Relaxed structures: YScGaN3

One point defect at a time was put into YScGaN3: Y-on-Ga antisite; N interstitial. The perfect cell has 24 atoms. Its lattice was held, and the atoms relaxed.

A neutral Y-on-Ga antisite in YScGaN3 (P3m1), 24-atom cell, relaxed in PBE (Quantum ESPRESSO):
{"group": "P3m1", "cell": {"a": 6.531, "c": 7.772}, "sites": [["Ga", "3d", 0.0004, 0.5002, 0.6628], ["N", "1a", 0, 0, 0.1777], ["N", "1b", "1/3", "2/3", 0.5103], ["N", "1c", "2/3", "1/3", 0.8062], ["N", "3d", 0.0018, 0.5009, 0.1798], ["N", "3d", 0.1701, 0.3403, 0.8219], ["N", "3d", 0.3418, 0.1709, 0.4949], ["Sc", "1c", "2/3", "1/3", 0.3488], ["Sc", "3d", 0.1693, 0.3385, 0.3422], ["Y", "1a", 0, 0, 0.6574], ["Y", "1b", "1/3", "2/3", 0.9966], ["Y", "3d", 0.3358, 0.1679, 0.9992]]}

A neutral N interstitial in YScGaN3 (P3m1), 24-atom cell, spin-polarized, relaxed in PBE (Quantum ESPRESSO):
25
Lattice="-3.2656 5.6562 0 -3.2656 -5.6562 0 0 0 7.7723" pbc="T T T"
Y -1.688 -2.827 0.022
Y -0.037 0.018 0.001
N -3.3 -3.782 1.383
N -4.898 -0.947 1.36
N -1.675 -0.944 1.373
N -3.279 1.869 1.417
Sc -1.593 0.903 2.587
Sc -3.3 -1.896 2.659
Sc -4.91 0.944 2.668
Sc -3.288 3.75 2.704
N -6.513 -0.014 3.832
N -1.685 -2.811 3.864
N -3.267 -0.053 3.861
N -1.639 2.814 3.863
Ga -2.92 1.603 4.839
Ga -3.139 -3.87 5.141
Ga -1.661 -1.014 5.056
Ga -4.847 -0.912 5.077
N -1.555 0.785 6.184
N -3.276 -1.945 6.259
N -5.02 0.76 6.273
N -3.35 2.616 6.297
N -3.323 3.938 6.31
Y -3.302 0.057 7.634
Y -1.644 2.843 7.751
